Crystal record: Li2TlSe2 (I4/mmm)

This crystal was derived from Ag2TlSe2 (I4/mmm; itself made from Cu2TlTe2 by substitution) by replacing Ag by Li.

r2SCAN: meta-GGA DFT (VASP), gave the structure
PBEsol: plane-wave DFT (VASP), relaxed for itself

Computing times, on virtual CPUs of a shared server
Method | k-points | One run
r2SCAN (VASP) | 10×10×10 | 4.1 min on 2 CPUs
PBEsol (VASP) | 10×10×10 | 71 s on 1 CPU
TPSS (VASP) | 10×10×10 | 8.7 min on 1 CPU
One run is the wall time to compute the 5-atom cell from scratch, at fixed geometry with those k-points, plus any analysis of its bands, orbitals and charges, which differs between methods.

The cell's proportions changed by 40% as it relaxed. A machine-learned potential finds that this structure, once disturbed, distorts and gains at least 52 meV per atom. The density of states is a broadened average over interpolated bands, and can be 20% or more from the value at the Fermi level itself.

data_Li2TlSe2
_symmetry_space_group_name_H-M 'I4/mmm'
_symmetry_Int_Tables_number 139
_cell_length_a 4.424
_cell_length_b 4.424
_cell_length_c 11.307
_cell_angle_alpha 90
_cell_angle_beta 90
_cell_angle_gamma 90
loop_
_atom_site_label
_atom_site_fract_x
_atom_site_fract_y
_atom_site_fract_z
Se1 0 0 0.3658
Li1 0 0.5 0.25
Tl1 0 0 0

Method | Formation energy (eV/atom) | Volume per atom (Å³) | Density of states at E_F (states/eV per atom)
r2SCAN | −0.852 | 22.13 | 0.50
PBEsol | −0.715 | 21.17 | 0.49

It has no band gap in r2SCAN, and the states at the Fermi level are mainly Se p. The machine-learned potential PET-OMat-S has no result, as it relaxes the parent to another structure.